Relaxed structures: KCaBrI2

Films of KCaBrI2 with (010) faces were cut to different thicknesses. Each has the bulk's composition, and bare surfaces. Indices refer to the conventional cell of the ordered crystal (P21/m). The in-plane lattice was held at the bulk's, and all atoms relaxed.

KCaBrI2 (P21/m), relaxed in HSE06:
{"group": "P2_1/m", "cell": {"a": 8.876, "b": 4.657, "c": 10.94, "beta": 103.76}, "sites": [["Br", "2e", 0.0482, 0.75, 0.6799], ["Ca", "2e", 0.3511, 0.75, 0.8331], ["I", "2e", 0.2961, 0.25, 0.0138], ["I", "2e", 0.4367, 0.25, 0.6593], ["K", "2e", 0.196, 0.75, 0.4245]]}

The (010) surface of KCaBrI2 (P21/m), 4.6 Å film, relaxed in r2SCAN:
10
Lattice="10.2218 -0.0384 0 -1.6946 8.8231 0 0 0 15.2872" pbc="T T F"
I 5.425 4.152 5.587
I 0.292 2.998 6.327
Br 1.921 7.647 6.64
Ca 7.645 3.265 7.329
K 3.579 1.889 7.567
K 4.949 6.895 7.72
Ca 0.882 5.52 7.959
Br 6.606 1.137 8.647
I 8.236 5.786 8.961
I 3.102 4.633 9.7

The (010) surface of KCaBrI2 (P21/m), 4.6 Å film, relaxed in PBEsol:
10
Lattice="9.989 0.0002 0 -1.6228 8.7608 0 0 0 15.2872" pbc="T T F"
I 5.3 4.099 5.64
I 0.305 2.991 6.319
Br 1.896 7.646 6.598
Ca 7.482 3.247 7.399
K 3.49 1.884 7.628
K 4.876 6.877 7.659
Ca 0.884 5.514 7.888
Br 6.471 1.115 8.689
I 8.061 5.77 8.968
I 3.066 4.662 9.647

The (010) surface of KCaBrI2 (P21/m), 4.6 Å film, relaxed in HSE06:
10
Lattice="10.9953 -0.2239 0 -1.9835 8.65 0 0 0 15.2872" pbc="T T F"
I 5.944 4.109 5.598
I 0.103 2.863 6.355
Br 1.991 7.356 6.716
Ca 8.214 3.119 7.244
K 3.975 1.822 7.421
K 5.037 6.604 7.866
Ca 0.797 5.307 8.043
Br 7.02 1.07 8.572
I 8.909 5.563 8.932
I 3.068 4.317 9.689

The (010) surface of KCaBrI2 (P21/m), 6.9 Å film, relaxed in r2SCAN:
15
Lattice="10.2218 -0.0384 0 -1.6946 8.8231 0 0 0 17.5744" pbc="T T F"
Br 1.791 7.279 4.986
K 4.749 7.248 6.28
I 5.913 3.969 6.499
Ca 0.501 5.602 6.637
I -0.044 2.666 6.654
Br 6.612 0.5 8.787
K 3.717 2.308 8.787
Ca 7.803 3.102 8.787
I 2.677 5.69 8.787
I 8.665 6.418 8.787
I -0.044 2.666 10.92
Ca 0.501 5.602 10.937
I 5.913 3.969 11.075
K 4.749 7.248 11.295
Br 1.791 7.279 12.588

The (010) surface of KCaBrI2 (P21/m), 6.9 Å film, relaxed in PBEsol:
15
Lattice="9.989 0.0002 0 -1.6228 8.7608 0 0 0 17.5744" pbc="T T F"
Br 1.772 7.196 4.991
K 4.664 7.227 6.315
I 5.806 3.988 6.528
I 0.032 2.638 6.703
Ca 0.491 5.56 6.654
Br 6.436 0.541 8.787
K 3.602 2.363 8.787
Ca 7.658 3.104 8.787
I 2.637 5.704 8.787
I 8.441 6.372 8.787
I 0.032 2.638 10.871
Ca 0.491 5.56 10.92
I 5.806 3.988 11.047
K 4.664 7.227 11.26
Br 1.772 7.196 12.584

The (010) surface of KCaBrI2 (P21/m), 6.9 Å film, relaxed in HSE06:
15
Lattice="10.9953 -0.2239 0 -1.9835 8.65 0 0 0 17.5744" pbc="T T F"
Br 1.871 7.142 5.108
K 4.87 6.972 6.281
I -0.486 2.619 6.55
I 6.348 3.88 6.546
Ca 0.495 5.424 6.659
Br 7.123 0.355 8.787
K 4.351 2.091 8.787
Ca 8.309 2.993 8.787
I 2.706 5.195 8.787
I 9.487 6.179 8.787
Ca 0.495 5.424 10.915
I -0.486 2.619 11.024
I 6.348 3.88 11.028
K 4.87 6.972 11.294
Br 1.871 7.142 12.466

The (010) surface of KCaBrI2 (P21/m), 9.1 Å film, relaxed in r2SCAN:
20
Lattice="10.2218 -0.0384 0 -1.6946 8.8231 0 0 0 19.8616" pbc="T T F"
Br 2.13 7.558 5.785
I 6.013 3.4 6.3
I 0.224 2.475 6.627
Ca 0.801 5.438 6.873
K 5.119 6.646 6.903
K 3.805 1.294 8.05
Ca 7.982 2.839 8.57
I 8.695 6.067 8.698
Br 7.04 0.215 8.963
I 2.711 5.1 9.128
I 5.816 3.684 10.733
Br 1.488 8.57 10.898
I -0.167 2.717 11.164
Ca 0.545 5.946 11.291
K 4.722 7.49 11.812
K 3.408 2.139 12.959
Ca 7.726 3.346 12.989
I 8.303 6.31 13.234
I 2.514 5.385 13.562
Br 6.397 1.226 14.077

The (010) surface of KCaBrI2 (P21/m), 9.1 Å film, relaxed in PBEsol:
20
Lattice="9.989 0.0002 0 -1.6228 8.7608 0 0 0 19.8616" pbc="T T F"
Br 2.088 7.53 5.824
I 5.886 3.417 6.356
I 0.263 2.483 6.663
Ca 0.78 5.425 6.912
K 5.023 6.628 6.947
K 3.716 1.305 8.064
Ca 7.828 2.846 8.595
I 8.467 6.038 8.739
Br 6.888 0.246 8.977
I 2.678 5.088 9.138
I 5.688 3.673 10.724
Br 1.478 8.515 10.884
I -0.101 2.723 11.122
Ca 0.538 5.915 11.266
K 4.65 7.456 11.798
K 3.344 2.133 12.915
Ca 7.586 3.336 12.95
I 8.103 6.278 13.198
I 2.48 5.344 13.505
Br 6.278 1.231 14.037
